Relaxed structures from a DFT study of Sb on Se's site in InSe (R3m)

They can include metastable forms and reference structures, such as a clean host or a free molecule. Learned potentials proposed many of the starting structures, and made any amorphous part.

A periodic cell (In24SbSe23, charge -1), relaxed in DD-RSH-CAM:
48
Lattice="-8.0384 2.3205 -8.4174 -2.0096 -8.1217 -8.4174 -10.048 1.1602 8.4174" pbc="T T T"
In -10.044 -5.805 -14.051
Se -10.033 -3.467 -12.822
Sb -10.06 -5.807 -10.109
Se -5.981 -5.795 -9.703
Se -12.089 -2.293 -9.685
Se -8.013 -2.282 -9.701
In -12.008 -4.676 -8.504
In -8.098 -4.673 -8.517
In -10.053 -1.185 -8.454
In -16.094 -4.629 -8.423
In -14.064 -1.161 -8.399
In -12.07 -4.632 -5.702
In -8.01 -4.622 -5.708
In -10.05 -1.182 -5.652
In -16.063 -4.636 -5.628
In -4.02 -4.634 -5.649
In -14.054 -1.154 -5.604
In -6.023 -1.174 -5.641
Se -10.032 -5.809 -4.463
Se -14.055 -5.801 -4.378
Se -6.017 -5.803 -4.39
Se -16.071 -2.32 -4.359
Se -12.044 -2.334 -4.368
Se -8.03 -2.318 -4.377
Se -4.007 -2.322 -4.381
Se -6.015 1.148 -4.389
Se -14.064 1.171 -4.367
Se -10.063 1.151 -4.415
Se -12.041 -4.656 -1.26
Se -8.027 -4.636 -1.265
Se -14.071 -1.156 -1.271
Se -10.086 -1.205 -1.282
Se -6.02 -1.211 -1.277
Se -2.02 -1.165 -1.263
Se -16.087 2.338 -1.269
Se -12.117 2.323 -1.26
In -8.048 0.052 -0.099
In -14.058 -3.482 -0.025
In -10.036 -3.484 -0.013
In -16.08 0.011 -0.02
In -12.054 0.003 -0.026
In -4.049 0.008 -0.045
In -0.015 -0.01 -0.015
In -8.038 -0.036 2.708
In -10.024 -3.455 2.781
In -12.049 0.005 2.776
In -4.041 0.006 2.756
Se -10.043 -1.146 4.051
